Computed properties of Ce2Ru3Pt3B4 (P6/mmm)

The starting structure is that of CeIr3B2 (P6/mmm), with Ir replaced by equal parts of Ru and Pt in one ordered arrangement.

Structure relaxed by PBEsol in the program VASP. Relaxed separately: the machine-learned potential PET-OMat-S.

Computing times, on virtual CPUs of a shared server
Method | k-points | One run
PBEsol (VASP) | 7×7×6 | 2.9 min on 8 CPUs
PET-OMat-S | n/a | under 1 s on 1 CPU
One run is the wall time to compute the 12-atom cell from scratch, at fixed geometry with those k-points, plus any analysis of its bands, orbitals and charges, which differs between methods.

The density of states is a broadened average over interpolated bands, and can be 20% or more from the value at the Fermi level itself. The orbitals' densities at the program's own Fermi level add up to more than the PBEsol density of states. Two such values in three are over 10% too low, and some by half. The spins were started parallel, and another order may lie lower.

The crystal is hexagonal (P6/mmm). Its primitive cell in fractional coordinates:
a, b, c = 5.657, 5.657, 5.821 Å; α, β, γ = 90°, 90°, 120°
B 0.6667 0.3333 0.7421
B 0.3333 0.6667 0.7421
B 0.6667 0.3333 0.2579
B 0.3333 0.6667 0.2579
Ru 0.5 0.5 0.5
Ru 0.5 0 0.5
Ru 0 0.5 0.5
Ce 0 0 0.7326
Ce 0 0 0.2674
Pt 0.5 0.5 0
Pt 0.5 0 0
Pt 0 0.5 0

At 0 K, PET-OMat-S finds no imaginary vibration at the zone centre.

Property | PBEsol | PET-OMat-S
Formation energy (eV/atom) | −0.537 | −0.525
Spin moment per atom (μB) | 0.06 | n/a
Volume per atom (Å³) | 13.44 | 13.89
Bulk modulus (GPa) | n/a | 206
Density of states within 0.4 eV of E_F (states/eV per atom) | 0.97 | n/a

It has no band gap in PBEsol, and the states at the Fermi level are mainly Ce f and Pt d. With 9×9×8 k-points in place of 7×7×6, PBEsol gives a spin moment per atom of 0.02 μB.